Magnetic moments of ErMn2As2 (Cmcm)

The starting structure is that of CaGa2P2 (P63/mmc), with Ca replaced by Er, Ga replaced by Mn, and P replaced by As.

VASP relaxed the atoms and the lattice in PBE, with PBE PAW potentials (Mn_pv, As, Er_3), a 520 eV cutoff, Gaussian smearing of 0.1 eV and 7×4×2 k-points along the computed cell's own vectors. The spins are collinear and spin–orbit coupling is left out, so no moment has an orbital part. An atom's moment is the part within a sphere round it, so the atoms' moments needn't add up to the cell's. In a test, such moments on V to Ni lay typically 0.2 to 0.4 μB from measured ordered moments. In a test, a search of spin orders like the one below ended with antiparallel spins for three in four known antiferromagnets, and with parallel ones for seven in eight ferromagnets.

Computing times, on virtual CPUs of a shared Intel Xeon server
Method | k-points | Work | Runs | Total CPU time
PBE (VASP) | 7×4×2 | 1 cell of 20 atoms, relaxed | 14 | 16 h
A total includes any relaxation, mostly from another method's geometry, and further runs for band edges, spin states, other properties or references, whose cells and meshes can differ.

A machine-learned potential finds that the relaxed structure, once disturbed, distorts and gains about 272 meV per atom or more. The relaxed crystal lies within 0.1 Å of the higher symmetry P63/mmc. In a test of crystals so near a higher symmetry, about one in twenty had stopped over 1 meV per atom short of its minimum. The 4f electrons of Er are frozen in the core, as in Er³⁺, so no computed moment includes theirs. By Hund's rules the free ion has 9 μB, from spin and orbit together, and a crystal's field can lower that. The PBE formation energy is against the pure elements, each relaxed by the same method, and has no fitted corrections. In a test on known compounds, such values lay typically 0.05 eV per atom from measured enthalpies, and over 0.18 in one case of ten. It doesn't show whether the crystal is stable against other compounds.

The crystal is orthorhombic (Cmcm). Its 20-atom cell in JSON:
{"lattice_angstrom": [[4.0623, 0.0, 0.0], [0.0, 6.9376, 0.0], [0.0, 0.0, 14.4466]], "species": ["Mn", "Mn", "Mn", "Mn", "Mn", "Mn", "Mn", "Mn", "As", "As", "As", "As", "As", "As", "As", "As", "Er", "Er", "Er", "Er"], "fractional": [[0.5, 0.1678, 0.8294], [0.0, 0.3322, 0.1706], [0.0, 0.3322, 0.3294], [0.5, 0.1678, 0.6706], [0.0, 0.6678, 0.8294], [0.5, 0.8322, 0.1706], [0.5, 0.8322, 0.3294], [0.0, 0.6678, 0.6706], [0.5, 0.1652, 0.3774], [0.0, 0.3348, 0.6226], [0.0, 0.3348, 0.8774], [0.5, 0.1652, 0.1226], [0.0, 0.6652, 0.3774], [0.5, 0.8348, 0.6226], [0.5, 0.8348, 0.8774], [0.0, 0.6652, 0.1226], [0.0, 0.0, 0.0], [0.0, 0.0, 0.5], [0.5, 0.5, 0.0], [0.5, 0.5, 0.5]]}

Spin moments in μB, without the 4f electrons of Er, in the same order of atoms:
PBE: 3.11 −3.11 3.11 −3.11 −3.11 3.11 −3.11 3.11 −0.01 0.01 −0.01 0.01 0.01 −0.01 0.01 −0.01 0.04 −0.04 −0.04 0.04

Net spin moment of the 20-atom cell, without the 4f electrons of Er: PBE gives 0.00 μB
Formation energy: PBE gives −0.370 eV/atom
Volume: PBE gives 20.36 Å³ per atom

In PBE the state given has antiparallel spins that cancel, and no gap or one of under 0.1 eV. Its spins started with sizes of 4 μB on Mn. The cell was doubled to hold this order. The crystal was first relaxed from a start with parallel spins, and two other patterns of signs were then tried at that geometry. The lower lay 215 meV per atom of Mn below the first state, so it was relaxed in its turn and is the one given. The first had parallel spins, with a net moment of 32.89 μB for this cell. An order that wasn't tried may lie lower. The relaxation kept the symmetry of the atoms and their starting spins. Any distortions of under 0.02 Å were then averaged out. The crystal started in the space group P63/mmc and ended in Cmcm. That change may belong to this one state at 0 K, and need not be seen in a sample.